Crystal record: Al2W2Mo (Cm)

This crystal was derived from Ta2W2Mo (Cm; itself made from W by substitution) by replacing Ta by Al.

How was it computed?
r2SCAN: meta-GGA DFT (VASP), gave the structure
PET-MAD-S 1.6: machine-learned potential, relaxed for itself
TPSS: meta-GGA DFT (VASP), relaxed for itself
LDA: plane-wave DFT (GPAW), at the r2SCAN geometry

Computing times, on virtual CPUs of a shared Intel Xeon server
Method | k-points | One run
r2SCAN (VASP) | 8×8×12 | not given
r2SCAN (GPAW) | 8×8×12 | 3.8 min on 8 CPUs
LDA (GPAW) | 8×8×12 | 6.2 min on 2 CPUs
TPSS (VASP) | 8×8×12 | not given
PET-MAD-S 1.6 | n/a | under 1 s on 1 CPU
One run is the wall time to compute the 5-atom cell from scratch, at fixed geometry with those k-points, plus any analysis of its bands, orbitals and charges, which differs between methods.

The density of states is a broadened average over interpolated bands, and can be 20% or more from the value at the Fermi level itself.

Where are the atoms?
The crystal is monoclinic (Cm). Its primitive cell in POSCAR format:
Al2W2Mo
1.0
6.5186 -2.1799 0.03
6.5186 2.1799 0.03
-0.3708 0 2.7069
Mo Al W
1 2 2
Direct
0.6004 0.6004 0.4351
0.0019 0.0019 0.0157
0.798 0.798 0.1872
0.3996 0.3996 0.599
0.2002 0.2002 0.763

What is known of its stability?
At 0 K, PET-MAD-S 1.6 finds no imaginary vibration in a supercell of 80 atoms.

What does the calculation predict?
Method | Formation energy (eV/atom) | Volume per atom (Å³) | Bulk modulus (GPa) | Density of states at E_F (states/eV per atom)
r2SCAN | −0.068 | 15.40 | n/a | 0.42
PET-MAD-S 1.6 | −0.097 | 15.39 | 201 | n/a
TPSS | −0.024 | 15.32 | n/a | 0.47
LDA | n/a | n/a | n/a | 0.49

It has no band gap in r2SCAN, and the states at the Fermi level are mainly W d and Mo d.